Crystal record: LaIrGaSi (Cmcm)

This crystal was derived from LaPtGeSi (Cmcm) by replacing Ge by Ga, then replacing Pt by Ir.

Our DFT code relaxed the cell in PBEsol, with our DFT code's soft PAW datasets, plane waves to 420 eV, Gaussian smearing of 0.1 eV. A copy was also relaxed with the hybrid HSE06 (our DFT code) and the machine-learned potential MACE-MPA-0.

Computing times, on virtual CPUs of a shared AMD EPYC server
Method | k-points | One run
PBEsol (our DFT code) | 9×9×9 | 70 s on 1 CPU
r2SCAN (our DFT code) | 9×9×9 | 87 s on 1 CPU
mBEEF (VASP) | 9×9×9 | not given
HSE06 (our DFT code) | 7×7×7 | 48 s on 8 CPUs
MACE-MPA-0 | n/a | under 1 s on 1 CPU
One run is the wall time to compute the 8-atom cell from scratch, at fixed geometry with those k-points, plus any analysis of its bands, orbitals and charges, which differs between methods.

HSE06 tends to make a metal's bands too wide and its moments too large, so a GGA is often nearer to measurement. The density of states is a broadened average over interpolated bands, and can be 20% or more from the value at the Fermi level itself.

The crystal is orthorhombic (Cmcm). Its primitive cell in JSON:
{"lattice_angstrom": [[4.2835, 0.0, 0.0], [0.0, 0.0, 4.2489], [2.1418, -8.6997, 0.0]], "species": ["Si", "Si", "Ga", "Ga", "La", "La", "Ir", "Ir"], "fractional": [[0.7505, 0.75, 0.499], [0.2495, 0.25, 0.501], [0.4607, 0.75, 0.0786], [0.5393, 0.25, 0.9214], [0.1128, 0.75, 0.7743], [0.8872, 0.25, 0.2257], [0.3172, 0.75, 0.3655], [0.6828, 0.25, 0.6345]]}

Formation energy (eV/atom): PBEsol gives −0.887, HSE06 gives −0.993, MACE-MPA-0 gives −0.866
Volume per atom (Å³): PBEsol gives 19.79, HSE06 gives 20.26, MACE-MPA-0 gives 20.69
Bulk modulus (GPa): PBEsol gives 114, HSE06 gives 112, MACE-MPA-0 gives 85
Density of states at E_F (states/eV per atom): PBEsol gives 0.67, HSE06 gives 0.50
Shear modulus (GPa): PBEsol gives 34, HSE06 gives 27, MACE-MPA-0 gives 25

It has no band gap in PBEsol. It has none in HSE06 either.

At 0 K, PBEsol finds no imaginary vibration at the zone centre.